Relaxed structures: Nb3Te4

Films of Nb3Te4 with (0001) faces were cut to different thicknesses. Each has the bulk's composition, and bare surfaces. The in-plane lattice was held at the bulk's, and all atoms relaxed.

Nb3Te4 (P63/m), relaxed in PBE (Quantum ESPRESSO):
{"group": "P6_3/m", "cell": {"a": 10.821, "c": 3.657}, "sites": [["Nb", "6h", 0.102, 0.613, 0.75], ["Te", "2c", "1/3", "2/3", 0.25], ["Te", "6h", 0.0659, 0.3379, 0.75]]}

The (0001) surface of Nb3Te4 (P63/m), 3.6 Å film, relaxed in PBE (Quantum ESPRESSO):
14
Lattice="10.8212 0 0 -5.4106 9.3714 0 0 0 14.8214" pbc="T T F"
Te 5.411 3.124 4.844
Te -1.063 3.714 6.323
Te 2.726 6.594 6.323
Te -1.663 8.435 6.323
Nb 4.808 1.647 7.116
Nb 6.991 3.34 7.116
Nb 4.433 4.384 7.116
Nb 0.978 4.987 7.706
Nb -1.581 6.031 7.706
Nb 0.603 7.725 7.706
Te 7.073 0.937 8.498
Te 2.685 2.777 8.498
Te 6.473 5.657 8.498
Te 0 6.248 9.977

The (0001) surface of Nb3Te4 (P63/m), 5.5 Å film, relaxed in PBE (Quantum ESPRESSO):
21
Lattice="10.8212 0 0 -5.4106 9.3714 0 0 0 16.6428" pbc="T T F"
Te -1.449 3.701 6.182
Te 2.93 6.266 6.182
Te -1.48 8.776 6.182
Te 5.411 3.124 6.365
Nb 1.278 4.209 6.998
Nb -2.405 6.16 6.998
Nb 1.127 8.374 6.998
Te 7.972 0.903 8.321
Nb 5.043 1.077 8.321
Te 2.207 2.016 8.321
Nb 7.367 3.829 8.321
Nb 3.821 4.466 8.321
Te 0 6.248 8.321
Te 6.053 6.453 8.321
Nb 1.278 4.209 9.645
Nb -2.405 6.16 9.645
Nb 1.127 8.374 9.645
Te 5.411 3.124 10.278
Te -1.449 3.701 10.461
Te 2.93 6.266 10.461
Te -1.48 8.776 10.461

The (0001) surface of Nb3Te4 (P63/m), 7.3 Å film, relaxed in PBE (Quantum ESPRESSO):
28
Lattice="10.8212 0 0 -5.4106 9.3714 0 0 0 18.4643" pbc="T T F"
Te -1.146 3.418 6.167
Te 3.024 6.67 6.167
Te -1.877 8.655 6.167
Te 5.411 3.124 6.302
Nb 1.273 4.758 6.912
Nb -1.927 5.89 6.912
Nb 0.654 8.095 6.912
Nb 4.746 0.934 8.244
Nb 7.639 3.643 8.244
Nb 3.847 4.794 8.244
Te 7.551 0.584 8.286
Te 2.141 2.54 8.286
Te 6.54 6.247 8.286
Te 0 6.248 8.69
Te 5.411 3.124 9.774
Te -1.129 3.124 10.178
Nb 1.564 4.578 10.22
Nb -2.228 5.728 10.22
Te 3.269 6.831 10.178
Nb 0.664 8.437 10.22
Te -2.14 8.787 10.178
Nb 4.757 1.276 11.552
Nb 7.338 3.482 11.552
Nb 4.137 4.614 11.552
Te 0 6.248 12.162
Te 7.288 0.716 12.298
Te 2.387 2.702 12.298
Te 6.557 5.953 12.298

The (0001) surface of Nb3Te4 (P63/m), 9.1 Å film, relaxed in PBE (Quantum ESPRESSO):
35
Lattice="10.8212 0 0 -5.4106 9.3714 0 0 0 20.2857" pbc="T T F"
Te -1.348 3.617 6.088
Te 2.952 6.396 6.088
Te -1.604 8.73 6.088
Te 5.411 3.124 6.332
Nb 1.252 4.479 7.026
Nb -2.158 6.048 7.026
Nb 0.906 8.216 7.026
Te 7.785 0.742 8.258
Nb 4.948 1.03 8.282
Te 2.161 2.259 8.258
Nb 7.456 3.77 8.282
Nb 3.828 4.572 8.282
Te 6.286 6.371 8.258
Te 0 6.248 8.576
Te 5.411 3.124 10.143
Te -1.291 3.339 10.143
Nb 1.48 4.29 10.143
Nb -2.435 5.945 10.143
Te 3.164 6.584 10.143
Nb 0.956 8.508 10.143
Te -1.874 8.82 10.143
Te 0 6.248 11.71
Te 7.785 0.742 12.028
Nb 4.948 1.03 12.004
Te 2.161 2.259 12.028
Nb 7.456 3.77 12.004
Nb 3.828 4.572 12.004
Te 6.286 6.371 12.028
Nb 1.252 4.479 13.26
Nb -2.158 6.048 13.26
Nb 0.906 8.216 13.26
Te 5.411 3.124 13.954
Te -1.348 3.617 14.197
Te 2.952 6.396 14.197
Te -1.604 8.73 14.197
